Relaxed structures: Rb5Hg19

One point defect at a time was put into Rb5Hg19: Rb vacancy (16-fold site); Rb vacancy (17-fold site); Hg interstitial. The perfect cell has 24 atoms. Its lattice was held, and the atoms relaxed.

Rb5Hg19 (I4/m), relaxed in r2SCAN (VASP):
{"group": "I4/m", "cell": {"a": 11.831, "c": 10.876}, "sites": [["Hg", "2b", 0, 0, 0.5], ["Hg", "4d", 0, 0.5, 0.25], ["Hg", "16i", 0.0808, 0.1726, 0.285], ["Hg", "16i", 0.1119, 0.7046, 0.1375], ["Rb", "2a", 0, 0, 0], ["Rb", "8h", 0.1187, 0.6762, 0.5]]}

Rb5Hg19 (I4/m), relaxed in PBEsol (VASP):
{"group": "I4/m", "cell": {"a": 11.568, "c": 10.629}, "sites": [["Hg", "2b", 0, 0, 0.5], ["Hg", "4d", 0, 0.5, 0.25], ["Hg", "16i", 0.0783, 0.172, 0.2852], ["Hg", "16i", 0.1141, 0.7047, 0.1385], ["Rb", "2a", 0, 0, 0], ["Rb", "8h", 0.119, 0.6746, 0.5]]}

A neutral Rb vacancy (16-fold site) in Rb5Hg19 (I4/m), 24-atom cell, relaxed in r2SCAN (VASP):
{"group": "I4/m", "cell": {"a": 11.831, "c": 10.876}, "sites": [["Hg", "2b", 0, 0, 0.5], ["Hg", "4d", 0, 0.5, 0.25], ["Hg", "16i", 0.079, 0.1687, 0.2741], ["Hg", "16i", 0.115, 0.7014, 0.1373], ["Rb", "8h", 0.1181, 0.679, 0.5]]}

A neutral Rb vacancy (16-fold site) in Rb5Hg19 (I4/m), 24-atom cell, relaxed in PBEsol (VASP):
{"group": "I4/m", "cell": {"a": 11.568, "c": 10.629}, "sites": [["Hg", "2b", 0, 0, 0.5], ["Hg", "4d", 0, 0.5, 0.25], ["Hg", "16i", 0.0765, 0.1688, 0.2737], ["Hg", "16i", 0.1171, 0.7014, 0.138], ["Rb", "8h", 0.1177, 0.6776, 0.5]]}

A neutral Rb vacancy (17-fold site) in Rb5Hg19 (I4/m), 24-atom cell, relaxed in r2SCAN (VASP):
23
Lattice="-5.9156 5.9156 5.4378 5.9156 -5.9156 5.4378 5.9156 5.9156 -5.4378" pbc="T T T"
Hg 4.858 3.927 -2.248
Hg 3.683 6.854 -2.051
Rb 7.174 2.004 0
Hg 5.901 5.862 0
Hg 8.308 -1.309 1.517
Hg 3.598 1.301 1.543
Hg -1.437 3.356 1.51
Hg 1.21 8.576 1.488
Hg 0.575 5.606 1.688
Hg 3.683 6.854 2.051
Hg 4.858 3.927 2.248
Hg 0.903 2.064 3.132
Hg 2.07 -0.878 3.17
Hg 6.49 -0.31 3.75
Hg 4.479 -2.56 3.928
Hg 2.392 4.607 3.921
Hg -2.317 7.216 3.895
Hg 7.126 2.661 3.95
Rb 5.834 -5.827 5.438
Rb 3.812 1.479 5.438
Rb -1.335 3.968 5.438
Hg 2.07 -0.878 7.706
Hg 0.903 2.064 7.743

A neutral Rb vacancy (17-fold site) in Rb5Hg19 (I4/m), 24-atom cell, relaxed in PBEsol (VASP):
23
Lattice="-5.7838 5.7838 5.3145 5.7838 -5.7838 5.3145 5.7838 5.7838 -5.3145" pbc="T T T"
Hg 4.818 3.819 -2.254
Hg 3.644 6.678 -2.106
Rb 7.018 1.931 0
Hg 5.715 5.656 0
Hg 8.138 -1.346 1.468
Hg 3.297 1.451 1.49
Hg -1.402 3.36 1.486
Hg 1.244 8.333 1.463
Hg 0.74 5.389 1.561
Hg 3.644 6.678 2.106
Hg 4.818 3.819 2.254
Hg 2.011 -0.828 3.053
Hg 0.775 2.006 3.17
Hg 4.382 -2.424 3.828
Hg 6.524 -0.395 3.754
Hg 2.354 4.438 3.846
Hg -2.487 7.235 3.825
Hg 7.028 2.549 3.852
Rb 5.7 -5.677 5.314
Rb 3.782 1.36 5.315
Rb -1.36 4.004 5.315
Hg 0.775 2.006 7.459
Hg 2.011 -0.828 7.576

A neutral Hg interstitial in Rb5Hg19 (I4/m), 24-atom cell, relaxed in r2SCAN (VASP):
25
Lattice="-5.9156 5.9156 5.4378 5.9156 -5.9156 5.4378 5.9156 5.9156 -5.4378" pbc="T T T"
Hg 3.741 6.787 -2.399
Hg 4.735 3.704 -2.113
Hg 5.416 5.823 0.046
Rb 11.653 0.078 0.058
Rb 7.223 1.865 0.055
Rb 1.946 3.552 0.06
Hg 1.918 6.838 0.058
Hg 8.22 -1.42 1.561
Hg 3.612 0.911 1.631
Hg -1.323 3.359 1.562
Hg 1.35 9.148 1.795
Hg 4.743 3.709 2.222
Hg 0.149 5.862 2.423
Hg 3.755 6.786 2.506
Hg 6.07 -0.055 3.131
Hg 0.961 1.888 3.232
Hg 7.276 3.243 3.756
Hg 2.152 -0.795 3.908
Hg -2.319 6.819 3.916
Hg 4.596 -2.556 3.99
Hg 2.309 4.501 3.984
Rb 4.111 1.768 5.49
Rb -1.254 3.717 5.498
Hg 2.145 -0.799 7.058
Hg 0.96 1.882 7.754

A neutral Hg interstitial in Rb5Hg19 (I4/m), 24-atom cell, relaxed in PBEsol (VASP):
25
Lattice="-5.7838 5.7838 5.3145 5.7838 -5.7838 5.3145 5.7838 5.7838 -5.3145" pbc="T T T"
Hg 3.682 6.608 -2.353
Hg 4.639 3.687 -2.069
Hg 1.902 6.689 0.049
Rb 11.486 -0.001 0.053
Rb 7.039 1.809 0.056
Rb 1.878 3.47 0.055
Hg 5.316 5.731 0.058
Hg 8.019 -1.389 1.527
Hg -1.332 3.276 1.533
Hg 3.545 0.941 1.613
Hg 1.352 8.818 1.882
Hg 4.634 3.677 2.181
Hg 0.145 5.719 2.332
Hg 3.679 6.609 2.462
Hg 5.923 -0.064 3.089
Hg 0.901 1.858 3.157
Hg 7.145 3.045 3.536
Hg 2.101 -0.741 3.819
Hg -2.236 6.73 3.798
Hg 4.454 -2.511 3.897
Hg 2.232 4.392 3.898
Rb 4.037 1.76 5.369
Rb -1.267 3.677 5.371
Hg 2.098 -0.737 6.902
Hg 0.901 1.86 7.581
